Crystal record: Ca2Ni3CuSi2 (P3m1)

The starting structure is a calculated one from the Open Quantum Materials Database.

Method
We optimised the atoms and lattice with plane-wave r2SCAN in our DFT code, keeping the symmetry. For comparison we relaxed it with the hybrid HSE06 (our DFT code) and PBEsol (our DFT code).

Computing times, on virtual CPUs of a shared AMD EPYC server
Method | k-points | One run
r2SCAN (our DFT code) | 11×11×4 | 1.9 min on 1 CPU
r2SCAN (VASP) | 11×11×4 | not given
PBEsol (our DFT code) | 11×11×4 | 71 s on 1 CPU
v2-sregTM (VASP) | 11×11×4 | not given
r2SCAN (our DFT code, second run) | 11×11×4 | 93 s on 6 CPUs
HSE06 (our DFT code) | 10×10×4 | 1.8 min on 8 CPUs
One run is the wall time to compute the 8-atom cell from scratch, at fixed geometry with those k-points, plus any analysis of its bands, orbitals and charges, which differs between methods.

The properties listed below are for a state with no moment on Ni. HSE06 tends to make a metal's bands too wide and its moments too large, so a GGA is often nearer to measurement. The density of states is a broadened average over interpolated bands, and can be 20% or more from the value at the Fermi level itself. The k-mesh alone can make changes of about 3% in the density of states, so its trend here is hardly resolved.

Properties
Formation energy (eV/atom): r2SCAN gives −0.500, HSE06 gives −0.480, PBEsol gives −0.512
Volume per atom (Å³): r2SCAN gives 16.98, HSE06 gives 17.06, PBEsol gives 16.68
Bulk modulus (GPa): PBEsol gives 84
Density of states within 0.4 eV of E_F (states/eV per atom): r2SCAN gives 0.47, HSE06 gives 0.38, PBEsol gives 0.50
Shear modulus (GPa): PBEsol gives 44
Debye temperature from elasticity (K): PBEsol gives 400

It has no band gap in r2SCAN. It has none in HSE06 either.

Stability
At 0 K, PBEsol finds no imaginary vibration at the zone centre.

Structure
data_Ca2Ni3CuSi2
_symmetry_space_group_name_H-M 'P3m1'
_symmetry_Int_Tables_number 156
_cell_length_a 3.981
_cell_length_b 3.981
_cell_length_c 9.896
_cell_angle_alpha 90
_cell_angle_beta 90
_cell_angle_gamma 120
loop_
_atom_site_label
_atom_site_fract_x
_atom_site_fract_y
_atom_site_fract_z
Si1 0.6667 0.3333 0.2438
Si2 0.6667 0.3333 0.7305
Ca1 0 0 0.001
Ca2 0.3333 0.6667 0.4923
Ni1 0 0 0.2821
Ni2 0 0 0.7104
Ni3 0.3333 0.6667 0.2052
Cu1 0.3333 0.6667 0.7898